Relaxed structures: CaZnSi2O6

In CaZnSi2O6, every Ca atom was replaced by Mg, Sr or Cd. Each began in the structure of CaZnSi2O6, and the atoms and the lattice relaxed within its symmetry.

SrZnSi2O6 (C2/c), held on the lattice of CaZnSi2O6, relaxed in PBEsol (VASP):
{"group": "C2/c", "cell": {"a": 9.836, "b": 8.939, "c": 5.264, "beta": 105.93}, "sites": [["O", "8f", 0.1137, 0.0811, 0.1368], ["O", "8f", 0.1479, 0.2477, 0.7015], ["O", "8f", 0.1509, 0.4823, 0.0203], ["Si", "8f", 0.2171, 0.4077, 0.7886], ["Sr", "4e", 0, 0.3034, 0.25], ["Zn", "4e", 0, 0.0946, 0.75]]}
